Relaxed structures: SiO2

Biaxial strain was applied to SiO2 in the (001) plane. Positive strain is tensile. The atoms and the rest of the lattice relaxed, so that the only stress is the imposed one.

SiO2 (I-42d), -0.5% biaxial strain in the (001) plane, relaxed in PBE (VASP):
{"group": "I-42d", "cell": {"a": 5.016, "c": 7.398}, "sites": [["O", "8d", 0.0926, 0.25, 0.125], ["Si", "4a", 0, 0, 0]]}

SiO2 (I-42d), +1% biaxial strain in the (001) plane, other dimensions held, relaxed in PBE (VASP):
{"group": "I-42d", "cell": {"a": 5.092, "c": 7.383}, "sites": [["O", "8d", 0.0811, 0.25, 0.125], ["Si", "4a", 0, 0, 0]]}
